Relaxed structures: Pd2Ni

Films of Pd2Ni were cut with (001) or (100) faces. Each has the bulk's composition, and bare surfaces. Indices refer to the conventional cell of the ordered crystal (C2/m). The in-plane lattice was held at the bulk's, and all atoms relaxed.

The (001) surface of Pd2Ni (C2/m), 11.6 Å film, spin-polarized, relaxed in PBEsol:
12
Lattice="2.71 0 0 -1.355 5.0988 0 0 0 23.0805" pbc="T T F"
Pd 1.355 4.288 6.54
Pd 1.355 1.532 7.106
Ni 0 3.259 8.42
Ni 0 0.208 8.83
Pd 1.355 1.954 10.163
Pd 0 4.276 10.76
Pd 0 0.956 12.321
Pd 1.355 3.278 12.918
Ni 0 5.024 14.251
Ni 0 1.973 14.661
Pd 1.355 3.7 15.975
Pd 1.355 0.944 16.54

The (100) surface of Pd2Ni (C2/m), 9.8 Å film, spin-polarized, relaxed in PBEsol:
12
Lattice="2.71 0 0 0 6.0524 0 0 0 22.3111" pbc="T T F"
Pd 1.355 1.446 6.632
Ni 0 5.759 7.854
Pd 0 3.304 8.041
Pd 1.355 1.294 9.352
Ni 1.355 4.798 9.61
Pd 0 3.069 10.924
Pd 0 0.045 11.387
Ni 1.355 4.369 12.702
Pd 1.355 1.821 12.959
Pd 0 5.862 14.27
Ni 0 3.408 14.458
Pd 1.355 1.668 15.679
